Relaxed structures: Bi2Se3

Sheets with different numbers of (0001) layers were taken from layered Bi2Se3, stacked as in the bulk. Each sheet stands free in vacuum, and its atoms and in-plane lattice relaxed.

A sheet of Bi2Se3 (R-3m), 1 layer, relaxed in PBE+D3(BJ) (VASP):
5
Lattice="4.1244 0 0 -2.0622 3.5719 0 0 0 19.9857" pbc="T T F"
Se 2.062 1.191 6.473
Bi 0 2.381 8.055
Se 0 0 9.993
Bi 2.062 1.191 11.931
Se 0 2.381 13.513

A sheet of Bi2Se3 (R-3m), 2 layers, relaxed in PBE+D3(BJ) (VASP):
10
Lattice="4.1338 0 0 -2.0669 3.58 0 0 0 29.448" pbc="T T F"
Se 2.067 1.193 6.453
Bi 0 2.387 8.028
Se 0 0 9.964
Bi 2.067 1.193 11.891
Se 0 2.387 13.472
Se 0 0 15.976
Bi 2.067 1.193 17.557
Se 0 2.387 19.484
Bi 0 0 21.42
Se 2.067 1.193 22.995
